Relaxed structures: Nb3Al5

In Nb3Al5, one Al atom in 20 (site 1 of 4) was replaced by Ga, In or Hg. All runs used one cell of 32 atoms, in which the atoms and the lattice relaxed.

Ga substituting for Al (site 1 of 4) in Nb3Al5 (Pmmm), 1 in 20, relaxed in PBEsol (VASP):
{"group": "Fmmm", "cell": {"a": 8.081, "b": 15.299, "c": 16.58}, "sites": [["Al", "4b", 0, 0, 0.5], ["Al", "8c", 0, 0.25, 0.25], ["Al", "8h", 0, 0.2499, 0.5], ["Al", "8i", 0, 0, 0.2479], ["Al", "16k", 0.25, 0.125, 0.25], ["Al", "16m", 0, 0.1244, 0.121], ["Al", "16m", 0, 0.1256, 0.3797], ["Ga", "4a", 0, 0, 0], ["Nb", "16j", 0.25, 0.25, 0.1353], ["Nb", "16n", 0.2456, 0, 0.3644], ["Nb", "16o", 0.2489, 0.1242, 0]]}

In substituting for Al (site 1 of 4) in Nb3Al5 (Pmmm), 1 in 20, relaxed in PBEsol (VASP):
{"group": "Fmmm", "cell": {"a": 8.127, "b": 15.407, "c": 16.571}, "sites": [["Al", "4b", 0, 0, 0.5], ["Al", "8c", 0, 0.25, 0.25], ["Al", "8h", 0, 0.2478, 0], ["Al", "8i", 0, 0, 0.2466], ["Al", "16k", 0.25, 0.1251, 0.25], ["Al", "16m", 0, 0.1261, 0.1225], ["Al", "16m", 0, 0.1262, 0.379], ["In", "4a", 0, 0, 0], ["Nb", "16j", 0.25, 0.25, 0.1358], ["Nb", "16n", 0.2426, 0, 0.3641], ["Nb", "16o", 0.2449, 0.1295, 0.5]]}

Hg substituting for Al (site 1 of 4) in Nb3Al5 (Pmmm), 1 in 20, relaxed in PBEsol (VASP):
{"group": "Fmmm", "cell": {"a": 8.186, "b": 15.37, "c": 16.455}, "sites": [["Al", "4b", 0, 0, 0.5], ["Al", "8c", 0, 0.25, 0.25], ["Al", "8h", 0, 0.2472, 0], ["Al", "8i", 0, 0, 0.2457], ["Al", "16k", 0.25, 0.1247, 0.25], ["Al", "16m", 0, 0.1247, 0.1213], ["Al", "16m", 0, 0.1265, 0.3788], ["Hg", "4a", 0, 0, 0], ["Nb", "16j", 0.25, 0.25, 0.1354], ["Nb", "16n", 0.2412, 0, 0.3651], ["Nb", "16o", 0.2438, 0.1306, 0.5]]}
